Relaxed structures: GeSi2

In GeSi2, every Ge atom was replaced by C or Sn. Each began in the structure of GeSi2, and the atoms and the lattice relaxed within its symmetry.

SnSi2 (Cm), held on the lattice of GeSi2, relaxed in PBEsol (VASP):
{"group": "Cm", "cell": {"a": 16.925, "b": 3.898, "c": 7.793, "beta": 103.3}, "sites": [["Si", "2a", 0.0865, 0, 0.8041], ["Si", "2a", 0.099, 0, 0.2864], ["Si", "2a", 0.1537, 0, 0.5822], ["Si", "2a", 0.1728, 0, 0.076], ["Si", "2a", 0.2444, 0.5, 0.1064], ["Si", "2a", 0.3323, 0.5, 0.9319], ["Si", "2a", 0.4027, 0, 0.965], ["Si", "2a", 0.4248, 0, 0.4563], ["Sn", "2a", 0.0088, 0.5, 0.2399], ["Sn", "2a", 0.2443, 0.5, 0.6349], ["Sn", "2a", 0.335, 0.5, 0.4006], ["Sn", "2a", 0.4959, 0, 0.7664]]}
